Relaxed structures: Sr2Cu3O5

In Sr2Cu3O5, every Cu atom was replaced by Cr, Fe, Co or Ni. Each began in the structure of Sr2Cu3O5, and the atoms and the lattice relaxed within its symmetry.

Sr2Cu3O5 (Cmmm), relaxed in r2SCAN (VASP):
{"group": "Cmmm", "cell": {"a": 3.923, "b": 19.381, "c": 3.476}, "sites": [["Cu", "2c", 0, 0.5, 0.5], ["Cu", "4j", 0, 0.3007, 0.5], ["O", "2d", 0, 0, 0.5], ["O", "4j", 0, 0.203, 0.5], ["O", "4j", 0, 0.3985, 0.5], ["Sr", "4i", 0, 0.1012, 0]]}

Sr2Cu3O5 (Cmmm), relaxed in PBEsol (VASP):
{"group": "Cmmm", "cell": {"a": 3.905, "b": 19.275, "c": 3.459}, "sites": [["Cu", "2c", 0, 0.5, 0.5], ["Cu", "4j", 0, 0.3009, 0.5], ["O", "2d", 0, 0, 0.5], ["O", "4j", 0, 0.2029, 0.5], ["O", "4j", 0, 0.3987, 0.5], ["Sr", "4i", 0, 0.101, 0]]}

Sr2Cr3O5 (Cmmm), spin-polarized, relaxed in PBEsol (VASP):
{"group": "Cmmm", "cell": {"a": 3.87, "b": 19.708, "c": 3.543}, "sites": [["Cr", "2c", 0, 0.5, 0.5], ["Cr", "4j", 0, 0.3029, 0.5], ["O", "2d", 0, 0, 0.5], ["O", "4j", 0, 0.2036, 0.5], ["O", "4j", 0, 0.4011, 0.5], ["Sr", "4i", 0, 0.0985, 0]]}

Sr2Fe3O5 (Cmmm), spin-polarized, relaxed in PBEsol (VASP):
{"group": "Cmmm", "cell": {"a": 3.864, "b": 19.182, "c": 3.468}, "sites": [["Fe", "2c", 0, 0.5, 0.5], ["Fe", "4j", 0, 0.3001, 0.5], ["O", "2d", 0, 0, 0.5], ["O", "4j", 0, 0.2006, 0.5], ["O", "4j", 0, 0.3992, 0.5], ["Sr", "4i", 0, 0.1005, 0]]}

Sr2Co3O5 (Cmmm), spin-polarized, relaxed in PBEsol (VASP) (doubtful):
{"group": "Cmmm", "cell": {"a": 3.752, "b": 18.769, "c": 3.578}, "sites": [["Co", "2c", 0, 0.5, 0.5], ["Co", "4j", 0, 0.304, 0.5], ["O", "2d", 0, 0, 0.5], ["O", "4j", 0, 0.2056, 0.5], ["O", "4j", 0, 0.4015, 0.5], ["Sr", "4i", 0, 0.1014, 0]]}

Sr2Ni3O5 (Cmmm), spin-polarized, relaxed in PBEsol (VASP) (doubtful):
{"group": "Cmmm", "cell": {"a": 3.744, "b": 19.067, "c": 3.532}, "sites": [["Ni", "2c", 0, 0.5, 0.5], ["Ni", "4j", 0, 0.3035, 0.5], ["O", "2d", 0, 0, 0.5], ["O", "4j", 0, 0.2063, 0.5], ["O", "4j", 0, 0.4008, 0.5], ["Sr", "4i", 0, 0.1004, 0]]}

Sr2Fe3O5 (Cmmm), held on the lattice of Sr2Cu3O5, spin-polarized, relaxed in r2SCAN (VASP):
{"group": "Cmmm", "cell": {"a": 3.923, "b": 19.38, "c": 3.476}, "sites": [["Fe", "2c", 0, 0.5, 0.5], ["Fe", "4j", 0, 0.3006, 0.5], ["O", "2d", 0, 0, 0.5], ["O", "4j", 0, 0.1993, 0.5], ["O", "4j", 0, 0.4011, 0.5], ["Sr", "4i", 0, 0.1007, 0]]}

Sr2Fe3O5 (Cmmm), held on the lattice of Sr2Cu3O5, spin-polarized, relaxed in PBEsol (VASP):
{"group": "Cmmm", "cell": {"a": 3.905, "b": 19.274, "c": 3.458}, "sites": [["Fe", "2c", 0, 0.5, 0.5], ["Fe", "4j", 0, 0.2998, 0.5], ["O", "2d", 0, 0, 0.5], ["O", "4j", 0, 0.2007, 0.5], ["O", "4j", 0, 0.3986, 0.5], ["Sr", "4i", 0, 0.1007, 0]]}
